Relaxed structures: Ni3In2S2

In Ni3In2S2, every In atom was replaced by Fe, Sn or Tl. Each began in the structure of Ni3In2S2, and the atoms and the lattice relaxed within its symmetry.

Ni3Fe2S2 (R-3m), spin-polarized, unstable to distortion according to a learned potential, relaxed in PBEsol (VASP):
{"group": "R-3m", "cell": {"a": 5.117, "c": 11.695}, "sites": [["Fe", "3a", 0, 0, 0], ["Fe", "3b", 0, 0, 0.5], ["Ni", "9d", 0, 0.5, 0.5], ["S", "6c", 0, 0, 0.3003]]}

Ni3Tl2S2 (R-3m), relaxed in PBEsol (VASP):
{"group": "R-3m", "cell": {"a": 5.419, "c": 13.704}, "sites": [["Ni", "9d", 0, 0.5, 0.5], ["S", "6c", 0, 0, 0.2743], ["Tl", "3a", 0, 0, 0], ["Tl", "3b", 0, 0, 0.5]]}
